Relaxed structures: AlAs

In AlAs, a fraction x of the As atoms was replaced by P. Every composition used one cell of 8 atoms with 4 of these sites, and the atoms and the lattice relaxed.

AlAs (F-43m), relaxed in RPBE (ABINIT):
{"group": "F-43m", "cell": {"a": 5.769}, "sites": [["Al", "4a", 0, 0, 0], ["As", "4c", 0.25, 0.25, 0.25]]}

AlAs (F-43m), relaxed in PBEsol+D3 (SIESTA):
{"group": "F-43m", "cell": {"a": 5.685}, "sites": [["Al", "4a", 0, 0, 0], ["As", "4c", 0.25, 0.25, 0.25]]}

Al4As3P (P-43m), relaxed in RPBE (ABINIT):
{"group": "P-43m", "cell": {"a": 5.711}, "sites": [["Al", "4e", 0.2455, 0.2455, 0.7545], ["As", "3c", 0, 0.5, 0.5], ["P", "1a", 0, 0, 0]]}

Al4As3P (P-43m), relaxed in LAK (VASP):
{"group": "P-43m", "cell": {"a": 5.672}, "sites": [["Al", "4e", 0.2454, 0.2454, 0.7546], ["As", "3c", 0, 0.5, 0.5], ["P", "1a", 0, 0, 0]]}

Al4As3P (P-43m), relaxed in PBEsol+D3 (SIESTA):
{"group": "P-43m", "cell": {"a": 5.63}, "sites": [["Al", "4e", 0.2454, 0.2454, 0.7546], ["As", "3c", 0, 0.5, 0.5], ["P", "1a", 0, 0, 0]]}

Al2AsP (P-4m2), relaxed in PBE (VASP):
{"group": "P-4m2", "cell": {"a": 3.971, "c": 5.618}, "sites": [["Al", "2g", 0, 0.5, 0.2591], ["As", "1a", 0, 0, 0], ["P", "1c", 0.5, 0.5, 0.5]]}

Al2AsP (P-4m2), relaxed in RPBE (ABINIT):
{"group": "P-4m2", "cell": {"a": 3.997, "c": 5.655}, "sites": [["Al", "2g", 0, 0.5, 0.2589], ["As", "1a", 0, 0, 0], ["P", "1c", 0.5, 0.5, 0.5]]}

Al2AsP (P-4m2), relaxed in LAK (VASP):
{"group": "P-4m2", "cell": {"a": 3.968, "c": 5.615}, "sites": [["Al", "2g", 0, 0.5, 0.2591], ["As", "1a", 0, 0, 0], ["P", "1c", 0.5, 0.5, 0.5]]}

Al2AsP (P-4m2), relaxed in PBEsol+D3 (SIESTA):
{"group": "P-4m2", "cell": {"a": 3.943, "c": 5.576}, "sites": [["Al", "2g", 0, 0.5, 0.259], ["As", "1a", 0, 0, 0], ["P", "1c", 0.5, 0.5, 0.5]]}

Al4AsP3 (P-43m), relaxed in RPBE (ABINIT):
{"group": "P-43m", "cell": {"a": 5.597}, "sites": [["Al", "4e", 0.2456, 0.2456, 0.2456], ["As", "1b", 0.5, 0.5, 0.5], ["P", "3d", 0, 0, 0.5]]}

Al4AsP3 (P-43m), relaxed in LAK (VASP):
{"group": "P-43m", "cell": {"a": 5.555}, "sites": [["Al", "4e", 0.2456, 0.2456, 0.2456], ["As", "1b", 0.5, 0.5, 0.5], ["P", "3d", 0, 0, 0.5]]}

Al4AsP3 (P-43m), relaxed in PBEsol+D3 (SIESTA):
{"group": "P-43m", "cell": {"a": 5.523}, "sites": [["Al", "4e", 0.2455, 0.2455, 0.2455], ["As", "1b", 0.5, 0.5, 0.5], ["P", "3d", 0, 0, 0.5]]}

AlP (F-43m), relaxed in PBE (VASP):
{"group": "F-43m", "cell": {"a": 5.506}, "sites": [["Al", "4a", 0, 0, 0], ["P", "4c", 0.25, 0.25, 0.25]]}

AlP (F-43m), relaxed in PBEsol+D3 (SIESTA):
{"group": "F-43m", "cell": {"a": 5.47}, "sites": [["Al", "4a", 0, 0, 0], ["P", "4c", 0.25, 0.25, 0.25]]}
